Crystal record: W2RuCuAl8 (Pmm2)

W2RuCuAl8 was derived from Mo2RuCuAl8 (Pmm2; itself made from Al2Cu by substitution) by replacing Mo by W.

Method
We optimised the atoms and lattice with plane-wave PBEsol in VASP, keeping the symmetry. For comparison we relaxed it with the machine-learned potential PET-MAD-S 1.6.

Computing times, on virtual CPUs of a shared server
Method | k-points | One run
PBEsol (VASP) | 11×7×2 | 4.5 min on 2 CPUs
r2SCAN+rVV10 (VASP) | 11×7×2 | 18 min on 6 CPUs
PET-MAD-S 1.6 | n/a | under 1 s on 1 CPU
One run is the wall time to compute the 12-atom cell from scratch, at fixed geometry with those k-points, plus any analysis of its bands, orbitals and charges, which differs between methods.

The density of states is a broadened average over interpolated bands, and can be 20% or more from the value at the Fermi level itself.

Structure
data_W2RuCuAl8
_symmetry_space_group_name_H-M 'Pmm2'
_symmetry_Int_Tables_number 25
_cell_length_a 2.755
_cell_length_b 4.41
_cell_length_c 17.483
_cell_angle_alpha 90
_cell_angle_beta 90
_cell_angle_gamma 90
loop_
_atom_site_label
_atom_site_fract_x
_atom_site_fract_y
_atom_site_fract_z
Al1 0.5 0.5 0.9931
Al2 0.5 0 0.1151
Al3 0.5 0.5 0.2456
Al4 0.5 0 0.3749
Al5 0.5 0.5 0.5055
Al6 0.5 0 0.6334
Al7 0.5 0.5 0.7566
Al8 0.5 0 0.8762
Cu1 0 0 0.7543
W1 0 0 0.2451
W2 0 0 0.5053
Ru1 0 0 0.9947

Properties
Method | Formation energy (eV/atom) | Volume per atom (Å³) | Bulk modulus (GPa) | Density of states within 0.4 eV of E_F (states/eV per atom)
PBEsol | −0.043 | 17.70 | n/a | 0.47
PET-MAD-S 1.6 | −0.079 | 17.54 | 133 | n/a

It has no band gap in PBEsol, and the states at the Fermi level are mainly W d and Ru d.

Stability
At 0 K, PET-MAD-S 1.6 finds it unstable, with imaginary vibration in a supercell of 48 atoms (down to 44i cm⁻¹).